Computed properties of Cs2SrCaI2Br4 (I4/mmm)

Cs2SrCaI2Br4 was derived from Cs2SrMgBr6 (Fm-3m) by replacing Mg by Mn, then replacing 33.3% of the Br by I in an ordered pattern, then replacing Mn by Ca.

HSE06: hybrid DFT (our DFT code), gave the structure
r2SCAN: meta-GGA DFT (our DFT code), relaxed for itself
MACE-MPA-0: machine-learned potential, relaxed for itself

Computing times, on virtual CPUs of a shared AMD EPYC server
Method | k-points | One run
HSE06 (our DFT code) | 4×4×4 | 46 s on 4 CPUs
r2SCAN (our DFT code) | 4×4×4 | 62 s on 1 CPU
LAK (VASP) | 4×4×4 | not given
TASK (GPAW) | 4×4×4 | not given
M06-SX (VASP) | 2×2×2 | not given
MACE-MPA-0 | n/a | under 1 s on 1 CPU
One run is the wall time to compute the 10-atom cell from scratch, at fixed geometry with those k-points, plus any analysis of its bands, orbitals and charges, which differs between methods. Semilocal runs correct the energies, forces and stresses of M06-SX (VASP) for a coarse k-mesh, and a single run's time leaves them out.

A machine-learned potential finds that this structure, once disturbed, distorts and gains at least 13 meV per atom. Spin-orbit coupling is left out of the properties listed below, though the crystal holds I. The formation energy's elemental references include the Br2 molecule and the I2 molecule.

The crystal is tetragonal (I4/mmm). Its primitive cell in extended XYZ format, in Å:
10
Lattice="0 5.8544 6.3742 5.8544 0 6.3742 5.8544 5.8544 0" pbc="T T T"
Ca 5.854 5.854 6.374
Br 2.994 5.854 6.374
Br 8.715 5.854 6.374
Br 5.854 2.994 6.374
Br 5.854 8.715 6.374
I 5.854 5.854 3.243
I 5.854 5.854 9.505
Sr 0 0 0
Cs 2.927 2.927 3.187
Cs 8.782 8.782 9.561

Method | Band gap (eV) | Formation energy (eV/atom) | Volume per atom (Å³) | Harmonic-mean electron mass (m_e)
HSE06 | 5.11 | −2.092 | 43.69 | n/a
r2SCAN | 4.78 | −2.249 | 43.10 | 0.347
MACE-MPA-0 | n/a | −2.027 | 44.06 | n/a

In HSE06 the gap is direct. TASK in the program GPAW disagrees on the harmonic-mean electron mass, giving 0.774 m_e.

At 0 K, HSE06 finds it unstable, with imaginary vibration at the zone centre (down to 29i cm⁻¹).